Relaxed structures: TiAl2

Films of TiAl2 with (010) faces were cut to different thicknesses. Each has the bulk's composition, and bare surfaces. Indices refer to the conventional cell of the ordered crystal (Pmmn). On the tetragonal axes of the simpler crystal in which Al and Ti aren't told apart, (010) is of the type {001}. The in-plane lattice was held at the bulk's, and all atoms relaxed.

The (010) surface of TiAl2 (Pmmn), 3.7 Å film, relaxed in r2SCAN (VASP):
6
Lattice="8.4538 0 0 0 3.0837 0 0 0 14.8731" pbc="T T F"
Al 3.546 0 6.344
Ti 0.683 0 6.613
Al 6.207 0 6.66
Al 2.246 1.542 8.213
Ti 7.771 1.542 8.26
Al 4.907 1.542 8.529

The (010) surface of TiAl2 (Pmmn), 3.7 Å film, relaxed in PBEsol (VASP):
6
Lattice="8.4362 0 0 0 3.0855 0 0 0 14.8731" pbc="T T F"
Al 3.535 0 6.322
Ti 0.662 0 6.61
Al 6.21 0 6.672
Al 2.226 1.543 8.201
Ti 7.774 1.543 8.263
Al 4.902 1.543 8.551

The (010) surface of TiAl2 (Pmmn), 5.6 Å film, relaxed in r2SCAN (VASP):
9
Lattice="8.4538 0 0 0 3.0837 0 0 0 16.7461" pbc="T T F"
Al 3.527 0 6.449
Ti 0.716 0 6.566
Al 6.278 0 6.559
Al 2.155 1.542 8.373
Al 4.923 1.542 8.373
Ti 7.798 1.542 8.373
Ti 0.716 0 10.18
Al 6.278 0 10.188
Al 3.527 0 10.298

The (010) surface of TiAl2 (Pmmn), 5.6 Å film, relaxed in PBEsol (VASP):
9
Lattice="8.4362 0 0 0 3.0855 0 0 0 16.7461" pbc="T T F"
Al 3.509 0 6.423
Ti 0.706 0 6.592
Al 6.286 0 6.562
Al 2.143 1.543 8.373
Al 4.909 1.543 8.373
Ti 7.79 1.543 8.373
Ti 0.706 0 10.155
Al 6.286 0 10.184
Al 3.509 0 10.324

The (010) surface of TiAl2 (Pmmn), 7.5 Å film, relaxed in r2SCAN (VASP):
12
Lattice="8.4538 0 0 0 3.0837 0 0 0 18.6192" pbc="T T F"
Ti 0.683 0 6.55
Al 3.485 0 6.474
Al 6.247 0 6.556
Al 2.109 1.542 8.367
Al 4.924 1.542 8.416
Ti 7.757 1.542 8.359
Al 3.53 0 10.203
Ti 0.697 0 10.261
Al 6.345 0 10.253
Al 2.207 1.542 12.063
Al 4.969 1.542 12.146
Ti 7.77 1.542 12.069

The (010) surface of TiAl2 (Pmmn), 7.5 Å film, relaxed in PBEsol (VASP):
12
Lattice="8.4362 0 0 0 3.0855 0 0 0 18.6192" pbc="T T F"
Al 3.468 0 6.463
Ti 0.668 0 6.58
Al 6.249 0 6.564
Al 2.089 1.543 8.37
Al 4.917 1.543 8.418
Ti 7.748 1.543 8.367
Al 3.519 0 10.201
Al 6.348 0 10.249
Ti 0.688 0 10.253
Ti 7.768 1.543 12.04
Al 2.187 1.543 12.055
Al 4.968 1.543 12.156
